Crystal record: Zr2GeSi3N8 (R3m)

Zr2GeSi3N8 was built from Sn2GeSi3N8 (R3m; itself made from Si3N4 by substitution) by replacing Sn by Zr.

PBEsol: plane-wave DFT (VASP), gave the structure
GLLB-SC: DFT with a model potential (GPAW), at the PBEsol geometry
PET-MAD-S 1.6: machine-learned potential, relaxed for itself

Computing times, on virtual CPUs of a shared Intel Xeon server
Method | k-points | One run
PBEsol (VASP) | 5×5×5 | not given
GLLB-SC (GPAW) | 5×5×5 | 2.5 min on 2 CPUs
PET-MAD-S 1.6 | n/a | under 1 s on 1 CPU
One run is the wall time to compute the 14-atom cell from scratch, at fixed geometry with those k-points, plus any analysis of its bands, orbitals and charges, which differs between methods.

Property | PBEsol | GLLB-SC | PET-MAD-S 1.6
Band gap (eV) | 1.20 | 2.37 | n/a
Formation energy (eV/atom) | −0.939 | n/a | −0.917
Volume per atom (Å³) | 10.39 | n/a | 10.40
Bulk modulus (GPa) | 211 | n/a | 221
Harmonic-mean electron mass (m_e) | 0.222 | 0.236 | n/a
Shear modulus (GPa) | 92 | n/a | 94
Debye temperature from elasticity (K) | 643 | n/a | 652

In PBEsol the gap is direct; the valence edge is mainly N p; the conduction edge is mainly Ge s and N s.

At 0 K, PBEsol finds no imaginary vibration at the zone centre.

The crystal is trigonal, R3m (No. 160, hexagonal axes), with a = 5.809 Å, c = 14.929 Å. Its sites are N 9b (0.3068, 0.1534, 0.2764), 9b (0.0145, 0.5072, 0.1363), 3a (0, 0, 0.6083), 3a (0, 0, 0.1432); Si 9b (0.1633, 0.3266, 0.2084); Ge 3a (0, 0, 0.7598); Zr 3a (0, 0, 0.3746), 3a (0, 0, 0.0005). Si has 6 N at 1.89 to 1.98 Å; Ge has 4 N at 1.86 to 2.26 Å.